Relaxed structures: TaRhP

Films of TaRhP with (010) faces were cut to different thicknesses. Each has the bulk's composition, and bare surfaces. The in-plane lattice was held at the bulk's, and all atoms relaxed.

TaRhP (Pnma), relaxed in r2SCAN:
{"group": "Pnma", "cell": {"a": 6.311, "b": 3.734, "c": 7.161}, "sites": [["P", "4c", 0.2353, 0.75, 0.6268], ["Rh", "4c", 0.1492, 0.25, 0.4368], ["Ta", "4c", 0.0301, 0.25, 0.8344]]}

TaRhP (Pnma), relaxed in PBEsol:
{"group": "Pnma", "cell": {"a": 6.237, "b": 3.743, "c": 7.13}, "sites": [["P", "4c", 0.2372, 0.75, 0.6255], ["Rh", "4c", 0.1479, 0.25, 0.4366], ["Ta", "4c", 0.0301, 0.25, 0.8321]]}

The (010) surface of TaRhP (Pnma), 3.7 Å film, relaxed in r2SCAN:
12
Lattice="7.162 0 0 0 6.3101 0 0 0 14.8717" pbc="T T F"
P 4.47 1.565 6.203
P 6.273 4.72 6.203
Rh 6.781 2.206 6.625
Rh 3.962 5.361 6.625
Ta 2.358 2.879 6.907
Ta 1.223 6.034 6.907
Ta 5.939 0.276 7.964
Ta 4.804 3.431 7.964
Rh 3.2 0.949 8.247
Rh 0.381 4.104 8.247
P 0.889 1.59 8.669
P 2.692 4.745 8.669

The (010) surface of TaRhP (Pnma), 3.7 Å film, relaxed in PBEsol:
12
Lattice="7.1302 0 0 0 6.2372 0 0 0 14.8717" pbc="T T F"
P 4.461 1.528 6.215
P 6.235 4.647 6.215
Rh 6.757 2.188 6.615
Rh 3.938 5.306 6.615
Ta 2.349 2.86 6.892
Ta 1.216 5.978 6.892
Ta 5.914 0.259 7.98
Ta 4.781 3.377 7.98
Rh 3.192 0.931 8.257
Rh 0.373 4.049 8.257
P 0.896 1.59 8.656
P 2.669 4.709 8.656

The (010) surface of TaRhP (Pnma), 5.6 Å film, relaxed in r2SCAN:
18
Lattice="7.162 0 0 0 6.3101 0 0 0 16.7435" pbc="T T F"
P 4.463 1.597 6.383
P 6.28 4.752 6.383
Rh 6.754 2.19 6.574
Rh 3.989 5.345 6.574
Ta 2.385 2.929 6.801
Ta 1.196 6.084 6.801
Ta 5.878 0.112 8.372
Rh 3.308 0.909 8.372
P 0.884 1.697 8.372
Ta 4.865 3.267 8.372
Rh 0.273 4.064 8.372
P 2.697 4.852 8.372
Ta 2.385 2.929 9.942
Ta 1.196 6.084 9.942
Rh 6.754 2.19 10.17
Rh 3.989 5.345 10.17
P 4.463 1.597 10.36
P 6.28 4.752 10.36

The (010) surface of TaRhP (Pnma), 5.6 Å film, relaxed in PBEsol:
18
Lattice="7.1302 0 0 0 6.2372 0 0 0 16.7435" pbc="T T F"
P 4.439 1.556 6.384
P 6.257 4.675 6.384
Rh 6.706 2.188 6.569
Rh 3.989 5.306 6.569
Ta 2.346 2.894 6.784
Ta 1.219 6.012 6.784
Ta 5.849 0.12 8.372
Rh 3.282 0.907 8.372
P 0.866 1.66 8.372
Ta 4.847 3.238 8.372
Rh 0.283 4.026 8.372
P 2.699 4.778 8.372
Ta 2.346 2.894 9.959
Ta 1.219 6.012 9.959
Rh 6.706 2.188 10.175
Rh 3.989 5.306 10.175
P 4.439 1.556 10.359
P 6.257 4.675 10.359

The (010) surface of TaRhP (Pnma), 7.5 Å film, relaxed in r2SCAN:
24
Lattice="7.162 0 0 0 6.3101 0 0 0 18.6152" pbc="T T F"
P 4.471 1.583 6.416
P 6.272 4.738 6.416
Rh 6.755 2.322 6.572
Rh 3.988 5.477 6.572
Ta 2.352 2.951 6.743
Ta 1.229 6.106 6.743
Ta 5.891 0.175 8.284
P 0.901 1.665 8.329
Ta 4.852 3.33 8.284
P 2.68 4.82 8.329
Rh 3.174 0.995 8.478
Rh 0.407 4.15 8.478
Rh 6.755 2.16 10.137
Rh 3.988 5.315 10.137
P 4.482 1.49 10.286
Ta 2.31 2.98 10.331
P 6.261 4.645 10.286
Ta 1.271 6.135 10.331
Ta 5.933 0.204 11.872
Ta 4.81 3.359 11.872
Rh 3.174 0.833 12.043
Rh 0.407 3.988 12.043
P 0.89 1.572 12.2
P 2.691 4.727 12.2

The (010) surface of TaRhP (Pnma), 7.5 Å film, relaxed in PBEsol:
24
Lattice="7.1302 0 0 0 6.2372 0 0 0 18.6152" pbc="T T F"
P 4.463 1.557 6.42
P 6.233 4.676 6.42
Rh 6.725 2.285 6.569
Rh 3.97 5.404 6.569
Ta 2.338 2.911 6.721
Ta 1.227 6.03 6.721
Ta 5.865 0.174 8.306
P 0.892 1.64 8.343
Ta 4.83 3.293 8.306
P 2.673 4.759 8.343
Rh 3.154 0.964 8.455
Rh 0.411 4.083 8.455
Rh 6.719 2.154 10.16
Rh 3.977 5.273 10.16
P 4.457 1.479 10.272
Ta 2.3 2.944 10.31
P 6.239 4.597 10.272
Ta 1.265 6.063 10.31
Ta 5.903 0.207 11.894
Ta 4.792 3.326 11.894
Rh 3.16 0.833 12.046
Rh 0.405 3.952 12.046
P 0.897 1.561 12.195
P 2.668 4.68 12.195
